Relaxed structures from a DFT study of SiGe (F-43m) with B on 3.7% of the Ge sites (8.7×10²⁰ cm⁻³); ordered alloy, periodic array of neutral dopants, at the undoped r2SCAN lattice

They can include metastable forms, forms that only their symmetry keeps from distorting, and reference structures, such as a clean host or a free molecule. Many lattices were held, and may come from another functional.

A doped cell (Ge26BSi27), relaxed in r2SCAN on the undoped crystal's lattice:
{"group": "F-43m", "cell": {"a": 16.64}, "sites": [["B", "4a", 0, 0, 0], ["Ge", "16e", 0.1666, 0.1666, 0.3334], ["Ge", "16e", 0.1669, 0.1669, 0.6669], ["Ge", "24f", 0, 0, 0.3329], ["Ge", "48h", 0.0011, 0.164, 0.836], ["Si", "4c", 0.25, 0.25, 0.25], ["Si", "16e", 0.0733, 0.0733, 0.9267], ["Si", "16e", 0.0834, 0.0834, 0.5834], ["Si", "24g", 0.0828, 0.25, 0.75], ["Si", "48h", 0.0835, 0.0835, 0.2492]]}
